Relaxed structures: CoVP2

Films of CoVP2 with (11-20) faces were cut to different thicknesses. Each has the bulk's composition, and bare surfaces. Indices refer to the conventional cell of the ordered crystal (P63/mmc). The in-plane lattice was held at the bulk's, and all atoms relaxed.

The (11-20) surface of CoVP2 (P63/mmc), 4.9 Å film, relaxed in PBE (Quantum ESPRESSO):
24
Lattice="10.9494 0 0 0 5.6779 0 0 0 16.2764" pbc="T T F"
P 6.441 0.966 6.292
P 9.983 0.966 6.292
P 0.966 4.711 6.292
P 4.508 4.711 6.292
Co 0 2.839 6.83
Co 5.475 2.839 6.83
V 8.212 2.422 6.93
V 2.737 3.256 6.93
Co 0 0 8.138
Co 5.475 0 8.138
V 8.212 0.339 8.138
P 1.338 1.76 8.138
P 4.137 1.76 8.138
P 6.812 3.918 8.138
P 9.612 3.918 8.138
V 2.737 5.339 8.138
V 8.212 2.422 9.347
V 2.737 3.256 9.347
Co 0 2.839 9.446
Co 5.475 2.839 9.446
P 6.441 0.966 9.984
P 9.983 0.966 9.984
P 0.966 4.711 9.984
P 4.508 4.711 9.984

The (11-20) surface of CoVP2 (P63/mmc), 6.6 Å film, relaxed in PBE (Quantum ESPRESSO):
32
Lattice="10.9494 0 0 0 5.6779 0 0 0 17.9146" pbc="T T F"
P 6.672 1.106 6.19
P 9.752 1.106 6.19
P 1.197 4.572 6.19
P 4.278 4.572 6.19
Co 0 2.839 6.794
Co 5.475 2.839 6.794
V 8.212 2.529 7.166
V 2.737 3.149 7.166
Co 0 0 7.75
Co 5.475 0 7.75
V 8.212 0.084 8.106
V 2.737 5.594 8.106
P 1.131 1.842 8.298
P 4.343 1.842 8.298
P 6.606 3.836 8.298
P 9.818 3.836 8.298
P 6.606 0.997 9.616
P 9.818 0.997 9.616
P 1.131 4.681 9.616
P 4.343 4.681 9.616
V 2.737 2.755 9.809
V 8.212 2.923 9.809
Co 0 2.839 10.165
Co 5.475 2.839 10.165
V 2.737 0.31 10.749
V 8.212 5.368 10.749
Co 0 0 11.12
Co 5.475 0 11.12
P 1.197 1.733 11.725
P 4.278 1.733 11.725
P 6.672 3.945 11.725
P 9.752 3.945 11.725

The (11-20) surface of CoVP2 (P63/mmc), 8.2 Å film, relaxed in PBE (Quantum ESPRESSO):
40
Lattice="10.9494 0 0 0 5.6779 0 0 0 19.5528" pbc="T T F"
P 6.534 1.054 6.259
P 9.89 1.054 6.259
P 1.059 4.624 6.259
P 4.415 4.624 6.259
V 8.212 2.466 6.955
Co 0 2.839 6.96
Co 5.475 2.839 6.96
V 2.737 3.212 6.955
Co 0 0 7.963
Co 5.475 0 7.963
V 8.212 0.2 8.14
V 2.737 5.478 8.14
P 1.346 1.775 8.199
P 4.129 1.775 8.199
P 6.82 3.902 8.199
P 9.604 3.902 8.199
P 6.619 0.941 9.776
P 9.805 0.941 9.776
Co 0 2.839 9.776
Co 5.475 2.839 9.776
V 8.212 2.819 9.776
V 2.737 2.859 9.776
P 1.145 4.737 9.776
P 4.33 4.737 9.776
V 8.212 0.2 11.413
P 1.346 1.775 11.354
P 4.129 1.775 11.354
P 6.82 3.902 11.354
P 9.604 3.902 11.354
V 2.737 5.478 11.413
Co 0 0 11.59
Co 5.475 0 11.59
V 8.212 2.466 12.597
Co 0 2.839 12.593
Co 5.475 2.839 12.593
V 2.737 3.212 12.597
P 6.534 1.054 13.293
P 9.89 1.054 13.293
P 1.059 4.624 13.293
P 4.415 4.624 13.293
